Relaxed structures: InAl2N3

In InAl2N3, every Al atom was replaced by Sc or Ga. Each began in the structure of InAl2N3, and the atoms and the lattice relaxed within its symmetry.

InSc2N3 (P3m1), relaxed in PBEsol (VASP):
{"group": "P3m1", "cell": {"a": 3.471, "c": 8.416}, "sites": [["In", "1a", 0, 0, 0.0018], ["N", "1a", 0, 0, 0.2593], ["N", "1b", "1/3", "2/3", 0.5833], ["N", "1c", "2/3", "1/3", 0.9091], ["Sc", "1b", "1/3", "2/3", 0.3344], ["Sc", "1c", "2/3", "1/3", 0.6621]]}

InGa2N3 (P3m1), relaxed in PBEsol (VASP):
{"group": "P3m1", "cell": {"a": 3.29, "c": 8.13}, "sites": [["Ga", "1b", "1/3", "2/3", 0.3438], ["Ga", "1c", "2/3", "1/3", 0.6589], ["In", "1a", 0, 0, 0.0018], ["N", "1a", 0, 0, 0.2681], ["N", "1b", "1/3", "2/3", 0.5828], ["N", "1c", "2/3", "1/3", 0.8946]]}

InGa2N3 (P3m1), held on the lattice of InAl2N3, relaxed in PBEsol (VASP):
{"group": "P3m1", "cell": {"a": 3.229, "c": 8.017}, "sites": [["Ga", "1b", "1/3", "2/3", 0.3438], ["Ga", "1c", "2/3", "1/3", 0.6583], ["In", "1a", 0, 0, 0.0032], ["N", "1a", 0, 0, 0.2685], ["N", "1b", "1/3", "2/3", 0.5826], ["N", "1c", "2/3", "1/3", 0.8936]]}
